YSiGeNbS8 (I-4m2)

This crystal was derived from LaSi2NbO8 (I-4m2; itself made from HfSiO4 by substitution) by replacing 50% of the Si by Ge in an ordered pattern, then replacing La by Y, then replacing O by S.

The geometry is from LDA (420 eV cutoff) under symmetry constraints. Single-point runs followed with the hybrid HSE06. Values from the machine-learned potential MACE-MPA-0 follow a separate relaxation.

Computing times, on virtual CPUs of a shared Intel Xeon (Granite Rapids) server
Method | k-points | One run
LDA | 6×6×6 | 1.8 min on 1 CPU
r2SCAN | 6×6×6 | 93 s on 1 CPU
HSE06 | 4×4×4 | 4.5 min on 2 CPUs
MACE-MPA-0 | n/a | under 1 s on 1 CPU
One run is the wall time to compute the 12-atom cell from scratch, at fixed geometry with those k-points, plus any analysis of its bands, orbitals and charges, which differs between methods.

A machine-learned potential finds that this structure, once disturbed, distorts and gains at least 16 meV per atom. The HSE06 k-mesh misses a band edge, which was reached by a step of 0.11 eV along the LDA bands. The formation energy's elemental references include the S8 molecule.

The crystal is tetragonal (I-4m2). Its primitive cell in POSCAR format:
YSiGeNbS8
1.0
-4.1248 4.1248 3.6975
4.1248 -4.1248 3.6975
4.1248 4.1248 -3.6975
S Ge Si Nb Y
8 1 1 1 1
Direct
0.1167 0.2918 0.8249
0.0436 0.7384 0.6947
0.0436 0.3489 0.3053
0.4669 0.2918 0.1751
0.7082 0.5331 0.8249
0.6511 0.9564 0.6947
0.2616 0.9564 0.3053
0.7082 0.8833 0.1751
0.25 0.75 0.5
0.5 0.5 0
0 0 0
0.75 0.25 0.5

At 0 K, LDA finds it unstable, with imaginary vibration at the zone centre (down to 75i cm⁻¹).

Property | LDA | HSE06 | MACE-MPA-0
Band gap (eV) | 0.53 | 1.51 | n/a
Formation energy (eV/atom) | −0.944 | n/a | −0.758
Volume per atom (Å³) | 20.97 | n/a | 22.48
Bulk modulus (GPa) | 89 | n/a | 63

In LDA the gap is indirect; the valence edge is mainly S p; the conduction edge is mainly S p and Nb d.